Relaxed structures: Hf2Zr3S7Se3

Biaxial strain was applied to Hf2Zr3S7Se3 in the (0001) plane. Positive strain is tensile. Indices refer to the conventional cell of the ordered crystal (P3m1). The atoms and the rest of the lattice relaxed, so that the only stress is the imposed one.

Hf2Zr3S7Se3 (P3m1), relaxed in rev-vdW-DF2 (VASP):
{"group": "P3m1", "cell": {"a": 3.673, "c": 29.594}, "sites": [["Hf", "1a", 0, 0, 0.2003], ["Hf", "1a", 0, 0, 0.4041], ["S", "1b", "1/3", "2/3", 0.0537], ["S", "1b", "1/3", "2/3", 0.2485], ["S", "1b", "1/3", "2/3", 0.4514], ["S", "1b", "1/3", "2/3", 0.6479], ["S", "1c", "2/3", "1/3", 0.1521], ["S", "1c", "2/3", "1/3", 0.5498], ["S", "1c", "2/3", "1/3", 0.7456], ["Se", "1b", "1/3", "2/3", 0.8499], ["Se", "1c", "2/3", "1/3", 0.349], ["Se", "1c", "2/3", "1/3", 0.9495], ["Zr", "1a", 0, 0, 0.0056], ["Zr", "1a", 0, 0, 0.5989], ["Zr", "1a", 0, 0, 0.7937]]}

Hf2Zr3S7Se3 (P3m1), -3% biaxial strain in the (0001) plane, relaxed in rev-vdW-DF2 (VASP):
{"group": "P3m1", "cell": {"a": 3.563, "c": 29.967}, "sites": [["Hf", "1a", 0, 0, 0.2002], ["Hf", "1a", 0, 0, 0.4041], ["S", "1b", "1/3", "2/3", 0.0549], ["S", "1b", "1/3", "2/3", 0.2495], ["S", "1b", "1/3", "2/3", 0.4525], ["S", "1b", "1/3", "2/3", 0.6491], ["S", "1c", "2/3", "1/3", 0.151], ["S", "1c", "2/3", "1/3", 0.5487], ["S", "1c", "2/3", "1/3", 0.7444], ["Se", "1b", "1/3", "2/3", 0.8508], ["Se", "1c", "2/3", "1/3", 0.3482], ["Se", "1c", "2/3", "1/3", 0.9484], ["Zr", "1a", 0, 0, 0.0056], ["Zr", "1a", 0, 0, 0.5989], ["Zr", "1a", 0, 0, 0.7936]]}

Hf2Zr3S7Se3 (P3m1), -1.5% biaxial strain in the (0001) plane, relaxed in rev-vdW-DF2 (VASP):
{"group": "P3m1", "cell": {"a": 3.618, "c": 29.784}, "sites": [["Hf", "1a", 0, 0, 0.2003], ["Hf", "1a", 0, 0, 0.4041], ["S", "1b", "1/3", "2/3", 0.0542], ["S", "1b", "1/3", "2/3", 0.249], ["S", "1b", "1/3", "2/3", 0.452], ["S", "1b", "1/3", "2/3", 0.6485], ["S", "1c", "2/3", "1/3", 0.1515], ["S", "1c", "2/3", "1/3", 0.5493], ["S", "1c", "2/3", "1/3", 0.7451], ["Se", "1b", "1/3", "2/3", 0.8503], ["Se", "1c", "2/3", "1/3", 0.3486], ["Se", "1c", "2/3", "1/3", 0.949], ["Zr", "1a", 0, 0, 0.0056], ["Zr", "1a", 0, 0, 0.5989], ["Zr", "1a", 0, 0, 0.7937]]}

Hf2Zr3S7Se3 (P3m1), +1.5% biaxial strain in the (0001) plane, relaxed in rev-vdW-DF2 (VASP):
{"group": "P3m1", "cell": {"a": 3.728, "c": 29.388}, "sites": [["Hf", "1a", 0, 0, 0.2003], ["Hf", "1a", 0, 0, 0.4041], ["S", "1b", "1/3", "2/3", 0.0531], ["S", "1b", "1/3", "2/3", 0.2479], ["S", "1b", "1/3", "2/3", 0.4508], ["S", "1b", "1/3", "2/3", 0.6474], ["S", "1c", "2/3", "1/3", 0.1526], ["S", "1c", "2/3", "1/3", 0.5504], ["S", "1c", "2/3", "1/3", 0.7463], ["Se", "1b", "1/3", "2/3", 0.8495], ["Se", "1c", "2/3", "1/3", 0.3494], ["Se", "1c", "2/3", "1/3", 0.9499], ["Zr", "1a", 0, 0, 0.0057], ["Zr", "1a", 0, 0, 0.5989], ["Zr", "1a", 0, 0, 0.7937]]}

Hf2Zr3S7Se3 (P3m1), +3% biaxial strain in the (0001) plane, relaxed in rev-vdW-DF2 (VASP):
{"group": "P3m1", "cell": {"a": 3.783, "c": 29.169}, "sites": [["Hf", "1a", 0, 0, 0.2003], ["Hf", "1a", 0, 0, 0.4041], ["S", "1b", "1/3", "2/3", 0.0526], ["S", "1b", "1/3", "2/3", 0.2474], ["S", "1b", "1/3", "2/3", 0.4502], ["S", "1b", "1/3", "2/3", 0.6468], ["S", "1c", "2/3", "1/3", 0.1532], ["S", "1c", "2/3", "1/3", 0.5509], ["S", "1c", "2/3", "1/3", 0.7468], ["Se", "1b", "1/3", "2/3", 0.8491], ["Se", "1c", "2/3", "1/3", 0.3498], ["Se", "1c", "2/3", "1/3", 0.9504], ["Zr", "1a", 0, 0, 0.0058], ["Zr", "1a", 0, 0, 0.5989], ["Zr", "1a", 0, 0, 0.7937]]}

Hf2Zr3S7Se3 (P3m1), +3% biaxial strain in the (0001) plane, other dimensions held, relaxed in rev-vdW-DF2 (VASP):
{"group": "P3m1", "cell": {"a": 3.783, "c": 29.6}, "sites": [["Hf", "1a", 0, 0, 0.2001], ["Hf", "1a", 0, 0, 0.4042], ["S", "1b", "1/3", "2/3", 0.0517], ["S", "1b", "1/3", "2/3", 0.2466], ["S", "1b", "1/3", "2/3", 0.4497], ["S", "1b", "1/3", "2/3", 0.6464], ["S", "1c", "2/3", "1/3", 0.1536], ["S", "1c", "2/3", "1/3", 0.5517], ["S", "1c", "2/3", "1/3", 0.7476], ["Se", "1b", "1/3", "2/3", 0.8486], ["Se", "1c", "2/3", "1/3", 0.3505], ["Se", "1c", "2/3", "1/3", 0.9508], ["Zr", "1a", 0, 0, 0.0055], ["Zr", "1a", 0, 0, 0.5991], ["Zr", "1a", 0, 0, 0.7939]]}
